Computed properties of TaMoN2 (Pmm2)

TaMoN2 was modelled from TaWN2 (Pmm2; itself made from WN by substitution) by replacing W by Mo.

The geometry is from PBE (GPAW, 850 eV cutoff) under symmetry constraints. Values from the machine-learned potential MACE-MPA-0 and RPBE (VASP) follow a separate relaxation.

Computing times, on virtual CPUs of a shared server
Method | k-points | One run
PBE (GPAW) | 13×14×8 | 2.6 min on 4 CPUs
RPBE (VASP) | 13×14×8 | not given
r2SCAN (VASP) | 13×14×8 | not given
MACE-MPA-0 | n/a | under 1 s on 1 CPU
One run is the wall time to compute the 4-atom cell from scratch, at fixed geometry with those k-points, plus any analysis of its bands, orbitals and charges, which differs between methods.

The density of states is a broadened average over interpolated bands, and can be 20% or more from the value at the Fermi level itself. The Fermi velocity is from interpolated bands, which at times puts it 10 to 20% too low.

The crystal is orthorhombic (Pmm2). Its primitive cell in extended XYZ format, in Å:
4
Lattice="0 2.9135 0 0 0 2.8722 5.0452 0 0" pbc="T T T"
N 0.848 1.457 0
N 3.342 0 0
Ta 2.515 1.457 1.436
Mo 0.023 0 1.436

At 0 K, MACE-MPA-0 finds no imaginary vibration in a supercell of 32 atoms.

Property | PBE | MACE-MPA-0 | RPBE
Formation energy (eV/atom) | −0.729 | −0.695 | −0.571
Volume per atom (Å³) | 10.55 | 10.48 | 10.72
Bulk modulus (GPa) | n/a | 418 | n/a
Density of states at E_F (states/eV per atom) | 0.40 | n/a | 0.41
Mean Fermi velocity (10⁵ m/s) | 4.3 | n/a | 4.2

It has no band gap in PBE, and the states at the Fermi level are mainly Mo d and Ta d.